Relaxed structures: B6As

In B6As, one As atom in 4 was replaced by Si, Se or Te. All runs used one cell of 28 atoms, in which the atoms and the lattice relaxed.

Si substituting for As in B6As (R-3m), 1 in 4, relaxed in PBEsol (Quantum ESPRESSO):
{"group": "R3m", "cell": {"a": 6.112, "c": 23.846}, "sites": [["As", "3a", 0, 0, 0.2015], ["As", "3a", 0, 0, 0.7001], ["As", "3a", 0, 0, 0.8004], ["B", "9b", 0.0308, 0.5154, 0.6533], ["B", "9b", 0.0333, 0.5167, 0.1527], ["B", "9b", 0.1027, 0.2054, 0.5589], ["B", "9b", 0.1034, 0.2068, 0.0597], ["B", "9b", 0.1825, 0.3649, 0.1802], ["B", "9b", 0.184, 0.368, 0.6805], ["B", "9b", 0.2054, 0.1027, 0.4407], ["B", "9b", 0.2088, 0.1044, 0.9404], ["Si", "3a", 0, 0, 0.299]]}

Se substituting for As in B6As (R-3m), 1 in 4, spin-polarized, relaxed in PBEsol (Quantum ESPRESSO):
{"group": "R3m", "cell": {"a": 6.122, "c": 23.909}, "sites": [["As", "3a", 0, 0, 0.199], ["As", "3a", 0, 0, 0.2993], ["As", "3a", 0, 0, 0.8097], ["B", "9b", 0.0323, 0.5161, 0.6519], ["B", "9b", 0.0334, 0.5167, 0.1533], ["B", "9b", 0.102, 0.204, 0.5597], ["B", "9b", 0.1033, 0.2066, 0.0591], ["B", "9b", 0.1835, 0.367, 0.1809], ["B", "9b", 0.1841, 0.3681, 0.6795], ["B", "9b", 0.205, 0.1025, 0.9398], ["B", "9b", 0.2061, 0.103, 0.4409], ["Se", "3a", 0, 0, 0.6971]]}

Te substituting for As in B6As (R-3m), 1 in 4, spin-polarized, relaxed in PBEsol (Quantum ESPRESSO):
{"group": "R3m", "cell": {"a": 6.196, "c": 23.927}, "sites": [["As", "3a", 0, 0, 0.1834], ["As", "3a", 0, 0, 0.7009], ["As", "3a", 0, 0, 0.8019], ["B", "9b", 0.035, 0.5175, 0.1525], ["B", "9b", 0.0464, 0.5232, 0.6546], ["B", "9b", 0.1025, 0.2049, 0.0611], ["B", "9b", 0.1031, 0.2062, 0.5595], ["B", "9b", 0.1834, 0.3668, 0.6827], ["B", "9b", 0.1847, 0.3694, 0.1801], ["B", "9b", 0.2023, 0.1012, 0.4404], ["B", "9b", 0.2038, 0.1019, 0.9411], ["Te", "3a", 0, 0, 0.2979]]}
